Crystal record: PbMg3SeTe3 (Pmm2)

PbMg3SeTe3 was derived from PbCd3SeTe3 (Pmm2; itself made from Cd4SeTe3 by substitution) by replacing Cd by Mg.

Method
VASP relaxed the cell in HSE06, with PBE PAW potentials (Mg, Se, Te_GW, Pb_d), a 450 eV cutoff, Gaussian smearing of 0.02 eV, 25% exact exchange screened at 0.2 1/Å, and energies, forces and stresses corrected to twice the k-points along each axis by r2SCAN's change. A copy was also relaxed with r2SCAN (VASP).

Computing times, on virtual CPUs of a shared Intel Xeon server
Method | k-points | One run
HSE06 (VASP) | 4×2×3 | 4.1 min on 4 CPUs
r2SCAN (VASP) | 6×3×4 | 3.6 min on 1 CPU
HLE17 (VASP) | 6×3×4 | 4.9 min on 1 CPU
Hartree-Fock (VASP) | 3×2×2 | 3.5 min on 2 CPUs
One run is the wall time to compute the 8-atom cell from scratch, at fixed geometry with those k-points, plus any analysis of its bands, orbitals and charges, which differs between methods. Semilocal runs correct the energies, forces and stresses of HSE06 (VASP) for a coarse k-mesh, and a single run's time leaves them out.

Spin-orbit coupling is left out of the properties listed below, though the crystal holds Pb and Te. The HSE06 k-mesh is coarse, which can put its gap about 0.05 eV off.

Structure
The crystal is orthorhombic (Pmm2). Its primitive cell in JSON:
{"lattice_angstrom": [[4.6544, 0.0, 0.0], [0.0, 9.0942, 0.0], [0.0, 0.0, 6.6136]], "species": ["Se", "Mg", "Mg", "Mg", "Te", "Te", "Te", "Pb"], "fractional": [[0.5, 0.0, 0.6952], [0.5, 0.7505, 0.5084], [0.0, 0.5, 0.0085], [0.5, 0.2495, 0.5084], [0.0, 0.7378, 0.2729], [0.5, 0.5, 0.7658], [0.0, 0.2622, 0.2729], [0.0, 0.0, 0.9679]]}

Stability
At 0 K, PBEsol in the program VASP finds it unstable against strain.

Properties
Method | Band gap (eV) | Formation energy (eV/atom) | Volume per atom (Å³) | Harmonic-mean electron mass (m_e)
HSE06 | 1.90 | −0.881 | 34.99 | n/a
r2SCAN | 1.59 | −0.911 | 34.98 | 0.480

In HSE06 the gap is indirect; the conduction edge is mainly Pb p and Te p. Hartree-Fock typically makes a semiconductor's gap 5.9 eV too wide. Hartree-Fock in the program VASP disagrees on the band gap, giving 6.42 eV. HLE17 in the program VASP disagrees on the harmonic-mean electron mass, giving 0.719 m_e.